Relaxed structures: HfTiN2

Biaxial strain was applied to HfTiN2 in the (10-10) plane. Positive strain is tensile. The atoms and the rest of the lattice relaxed, so that the only stress is the imposed one.

HfTiN2 (P-6m2), -1% biaxial strain in the (10-10) plane, spin-polarized, relaxed in PBEsol (VASP):
{"group": "Amm2", "cell": {"a": 5.492, "b": 2.948, "c": 5.185}, "sites": [["Hf", "2a", 0, 0, 0.9982], ["N", "4c", 0.2601, 0, 0.6671], ["Ti", "2b", 0.5, 0, 0.0008]]}

HfTiN2 (P-6m2), -2% biaxial strain in the (10-10) plane, spin-polarized, relaxed in PBEsol (VASP):
{"group": "Amm2", "cell": {"a": 5.437, "b": 2.919, "c": 5.213}, "sites": [["Hf", "2a", 0, 0, 0.9966], ["N", "4c", 0.2603, 0, 0.6677], ["Ti", "2b", 0.5, 0, 0.0015]]}

HfTiN2 (P-6m2), -3% biaxial strain in the (10-10) plane, spin-polarized, relaxed in PBEsol (VASP):
{"group": "Amm2", "cell": {"a": 5.381, "b": 2.889, "c": 5.243}, "sites": [["Hf", "2a", 0, 0, 0.9948], ["N", "4c", 0.2604, 0, 0.6683], ["Ti", "2b", 0.5, 0, 0.002]]}

HfTiN2 (P-6m2), -3% biaxial strain in the (10-10) plane, other dimensions held, spin-polarized, relaxed in PBEsol (VASP):
{"group": "Amm2", "cell": {"a": 5.381, "b": 2.889, "c": 5.158}, "sites": [["Hf", "2a", 0, 0, 0.9969], ["N", "4c", 0.2611, 0, 0.6678], ["Ti", "2b", 0.5, 0, 0.0007]]}
